Hexagonal Cr2AlGe from first principles

Cr2AlGe was modelled from Cr2AlC (P63/mmc) by replacing C by Ge.

We optimised the atoms and lattice with plane-wave r2SCAN in VASP, keeping the symmetry. We then ran LAK (VASP) on the result. For comparison we relaxed it with PBEsol (VASP) and the machine-learned potential MACE-MPA-0.

Computing times, on virtual CPUs of a shared Intel Xeon server
Method | k-points | One run
r2SCAN (VASP) | 15×15×3 | not given
r2SCAN (GPAW) | 15×15×3 | 71 s on 8 CPUs
PBEsol (VASP) | 15×15×3 | not given
LAK (VASP) | 15×15×3 | not given
MACE-MPA-0 | n/a | under 1 s on 1 CPU
One run is the wall time to compute the 8-atom cell from scratch, at fixed geometry with those k-points, plus any analysis of its bands, orbitals and charges, which differs between methods.

The cell's proportions changed by 34% as it relaxed. The properties listed below are for a state with no moment on Cr. The density of states is a broadened average over interpolated bands, and can be 20% or more from the value at the Fermi level itself.

Method | Formation energy (eV/atom) | Volume per atom (Å³) | Bulk modulus (GPa) | Density of states at E_F (states/eV per atom)
r2SCAN | 0.345 | 13.04 | n/a | 1.08
PBEsol | 0.149 | 12.97 | n/a | 1.25
MACE-MPA-0 | 0.168 | 13.75 | 84 | n/a
LAK | n/a | n/a | n/a | 0.98

It has no band gap in r2SCAN, and the states at the Fermi level are mainly Cr d.

At 0 K, MACE-MPA-0 finds it unstable, with imaginary vibration in a supercell of 32 atoms (down to 65i cm⁻¹). In r2SCAN it is unstable against its elements.

The crystal is hexagonal (P63/mmc). Its primitive cell in extended XYZ format, in Å:
8
Lattice="1.3525 -2.3426 0 1.3525 2.3426 0 0 0 16.4647" pbc="T T T"
Ge 0 0 8.232
Ge 0 0 0
Al 1.353 -0.781 4.116
Al 1.353 0.781 12.349
Cr 1.353 0.781 6.205
Cr 1.353 -0.781 14.437
Cr 1.353 -0.781 10.26
Cr 1.353 0.781 2.027